Trigonal KHSe from first principles

KHSe was modelled from NaHSe (R3m) by replacing Na by K.

How was it computed?
The geometry is from PBEsol (Quantum ESPRESSO, 80 Ry cutoff) under symmetry constraints. Values from the hybrid HSE06 (VASP) and the machine-learned potential MACE-MPA-0 follow a separate relaxation.

Computing times, on virtual CPUs of a shared Intel Xeon server
Method | k-points | One run
PBEsol (Quantum ESPRESSO) | 8×8×8 | 1.9 min on 1 CPU
r2SCAN (GPAW) | 8×8×8 | not given
HSE06 (VASP) | 4×4×4 | not given
HSE03 (VASP) | 4×4×4 | not given
RPA@r2SCAN (VASP) | n/a | not given
MACE-MPA-0 | n/a | under 1 s on 1 CPU
One run is the wall time to compute the 3-atom cell from scratch, at fixed geometry with those k-points, plus any analysis of its bands, orbitals and charges, which differs between methods. Semilocal runs correct the energies, forces and stresses of HSE06 (VASP) and HSE03 (VASP) for a coarse k-mesh, and a single run's time leaves them out. The RPA's time for a cell covers about twenty starts of its program, on the primitive cell and several k-meshes, which count as one run.

The HSE06 k-mesh is coarse, which can put its gap about 0.05 eV off.

Where are the atoms?
The crystal is trigonal (R3m). Its primitive cell in POSCAR format:
KHSe
1.0
2.5465 1.4702 3.2832
-2.5465 1.4702 3.2832
0 -2.9404 3.2832
H K Se
1 1 1
Direct
0.3534 0.3534 0.3534
0.001 0.001 0.001
0.5044 0.5044 0.5044

What does the calculation predict?
Property | Method and value
Band gap (eV) | PBEsol gives 2.58, HSE06 gives 3.70
Formation energy (eV/atom) | PBEsol gives −0.686, HSE06 gives −0.774, MACE-MPA-0 gives −0.751
Volume per atom (Å³) | PBEsol gives 24.58, HSE06 gives 26.47, MACE-MPA-0 gives 25.78
Mean static permittivity | PBEsol gives 6.2
Bulk modulus (GPa) | HSE06 gives 13, MACE-MPA-0 gives 17
Harmonic-mean electron mass (m_e) | PBEsol gives 0.311, HSE06 gives 0.337

In PBEsol the gap is direct; the valence edge is mainly Se p; the conduction edge is mainly K s and Se s. LDA in the program GPAW disagrees on the volume per atom, giving 22.69 Å³.

What is known of its stability?
At 0 K, PBEsol finds almost no stiffness against one strain, though optPBE-vdW in the program VASP finds no imaginary vibration at the zone centre. The RPA's numerical error is about 5 meV per atom in a crystal with a clear gap and 15 in one without, or at times three times that, so it doesn't resolve smaller differences. In RPA@r2SCAN (VASP), at the PBEsol geometry and so with some strain energy, this crystal's formation energy from the elements is −0.817 eV/atom.